Computed properties of LaYCd6 (P4/nmm)

This crystal was modelled from CeCd3 (Fm-3m) by replacing Ce by Y, then making a 2 + 2 superlattice of Y and La (001) planes.

Method
The geometry is from PBEsol (our DFT code, 420 eV cutoff) under symmetry constraints. Values from the hybrid HSE06 (our DFT code), the machine-learned potential PET-OMAD-S and the hybrid HISS (our DFT code) follow a separate relaxation.

Computing times, on virtual CPUs of a shared AMD EPYC server
Method | k-points | One run
PBEsol (our DFT code) | 7×7×3 | 1.9 min on 1 CPU
r2SCAN (VASP) | 7×7×3 | not given
HSE06 (our DFT code) | 7×7×3 | 70 s on 16 CPUs
HISS (our DFT code) | 7×7×3 | 80 s on 16 CPUs
PET-OMAD-S | n/a | under 1 s on 1 CPU
One run is the wall time to compute the 16-atom cell from scratch, at fixed geometry with those k-points, plus any analysis of its bands, orbitals and charges, which differs between methods.

HSE06 tends to make a metal's bands too wide and its moments too large, so a GGA is often nearer to measurement. HISS tends to make a metal's bands too wide and its moments too large, so a GGA is often nearer to measurement. HISS is a doubly range-separated hybrid on PBE, with exact exchange only at middle range. The density of states is a broadened average over interpolated bands, and can be 20% or more from the value at the Fermi level itself. A review of the runs doubts the density of states, as the k-mesh, or the interpolation on it, may be too coarse.

Structure
The crystal is tetragonal, P4/nmm (No. 129, origin choice 1), with a = 5.057 Å, c = 14.357 Å. Its sites are Cd 2c (1/2, 0, 0.3685), 2c (0, 1/2, 0.1190), 2b (0, 0, 1/2), 2a (0, 0, 0), 4f (0, 0, 0.2409); La 2c (0, 1/2, 0.3725); Y 2c (1/2, 0, 0.1230).

Properties
Formation energy (eV/atom): PBEsol gives −0.319, HSE06 gives −0.349, PET-OMAD-S gives −0.282
Volume per atom (Å³): PBEsol gives 22.94, HSE06 gives 24.15, PET-OMAD-S gives 23.28, HISS gives 24.04
Bulk modulus (GPa): PBEsol gives 65, PET-OMAD-S gives 56
Density of states within 0.4 eV of E_F (states/eV per atom): PBEsol gives 0.38, HSE06 gives 0.31, HISS gives 0.29
Shear modulus (GPa): PBEsol gives 25, PET-OMAD-S gives 14
Debye temperature from elasticity (K): PBEsol gives 206, PET-OMAD-S gives 156

It has no band gap in PBEsol, and the states at the Fermi level are mainly Y d, La d and Cd p. It has none in HSE06 or HISS either.

Stability
At 0 K, PBEsol finds no imaginary vibration at the zone centre.